Relaxed structures: HgGeF6

In HgGeF6, every Ge atom was replaced by Si or Zr. Each began in the structure of HgGeF6, and the atoms and the lattice relaxed within its symmetry.

HgGeF6 (R-3), relaxed in LDA (VASP):
{"group": "R-3", "cell": {"a": 4.98, "c": 14.093}, "sites": [["F", "18f", 0.0205, 0.6342, 0.0922], ["Ge", "3b", 0, 0, 0.5], ["Hg", "3a", 0, 0, 0]]}

HgSiF6 (R-3), relaxed in LDA (VASP):
{"group": "R-3", "cell": {"a": 4.882, "c": 13.612}, "sites": [["F", "18f", 0.0336, 0.4019, 0.095], ["Hg", "3a", 0, 0, 0], ["Si", "3b", 0, 0, 0.5]]}

HgZrF6 (R-3), relaxed in r2SCAN (our DFT code) (doubtful: it relaxed to a cell whose proportions differ from the given one's by over 8%):
{"group": "R-3", "cell": {"a": 5.415, "c": 15.56}, "sites": [["F", "18f", 0.0207, 0.644, 0.2426], ["Hg", "3a", 0, 0, 0], ["Zr", "3b", 0, 0, 0.5]]}

HgSiF6 (R-3), held on the lattice of HgGeF6, relaxed in PBEsol (our DFT code):
{"group": "R-3", "cell": {"a": 5.193, "c": 14.189}, "sites": [["F", "18f", 0.0162, 0.2762, 0.5694], ["Hg", "3a", 0, 0, 0], ["Si", "3b", 0, 0, 0.5]]}

HgSiF6 (R-3), held on the lattice of HgGeF6, relaxed in LDA (VASP):
{"group": "R-3", "cell": {"a": 4.978, "c": 14.097}, "sites": [["F", "18f", 0.0098, 0.2833, 0.4304], ["Hg", "3a", 0, 0, 0], ["Si", "3b", 0, 0, 0.5]]}
